Tetragonal NdIrAs from first principles

NdIrAs was derived from NdIrP (I41md) by replacing P by As.

Structure relaxed by PBEsol in the program VASP. Also run on that structure: MS-B86bl (VASP). Relaxed separately: the machine-learned potential SevenNet-l3i5.

Computing times, on virtual CPUs of a shared Intel Xeon server
Method | k-points | One run
PBEsol (VASP) | 9×9×9 | 3.6 min on 8 CPUs
MS-B86bl (VASP) | 9×9×9 | 12 min on 4 CPUs
SevenNet-l3i5 | n/a | under 1 s on 1 CPU
One run is the wall time to compute the 6-atom cell from scratch, at fixed geometry with those k-points, plus any analysis of its bands, orbitals and charges, which differs between methods.

PBEsol: Without U the 4f levels lie too near the Fermi level. MS-B86bl: Without U the 4f levels lie too near the Fermi level. MS-B86bl is a meta-GGA “made simple”, meant for molecules on metals. The density of states is a broadened average over interpolated bands, and can be 20% or more from the value at the Fermi level itself. The spins were started parallel, and another order may lie lower.

Formation energy (eV/atom): PBEsol gives −0.942, SevenNet-l3i5 gives −0.999
Spin moment per atom (μB): PBEsol gives 1.05, MS-B86bl gives 1.08
Volume per atom (Å³): PBEsol gives 20.50, SevenNet-l3i5 gives 21.73
Bulk modulus (GPa): SevenNet-l3i5 gives 117
Density of states at E_F (states/eV per atom): PBEsol gives 2.58, MS-B86bl gives 1.92

It has no band gap in PBEsol, and the states at the Fermi level are mainly Nd f. OFR2 in the program VASP has no result, as it failed a test of convergence. The hybrid HSE06 in the program VASP has no result, as it failed a test of convergence.

At 0 K, SevenNet-l3i5 finds no imaginary vibration in a supercell of 24 atoms.

The crystal is tetragonal (I41md). Its primitive cell in fractional coordinates:
a, b, c = 4.042, 4.042, 8.052 Å; α, β, γ = 104.54°, 75.46°, 90°
As 0.5774 0.4226 0.8451
As 0.3274 0.1726 0.3451
Nd 0.9963 0.0037 0.0073
Nd 0.7463 0.7537 0.5073
Ir 0.4164 0.5836 0.1672
Ir 0.1664 0.3336 0.6672